Relaxed structures: TmZnSn2

Films of TmZnSn2 with (101) faces were cut to different thicknesses. Each has the bulk's composition, and bare surfaces. The in-plane lattice was held at the bulk's, and all atoms relaxed.

The (101) surface of TmZnSn2 (P4/nmm), 4.0 Å film, spin-polarized, relaxed in PBEsol:
8
Lattice="10.3488 0 0 0 4.3578 0 0 0 16.4702" pbc="T T F"
Sn 9.111 0 6.881
Tm 6.695 2.179 7.12
Zn 0.343 2.179 7.332
Sn 4.617 0 7.842
Sn 2.979 2.179 8.628
Zn 7.253 0 9.138
Tm 0.901 0 9.35
Sn 8.834 2.179 9.589
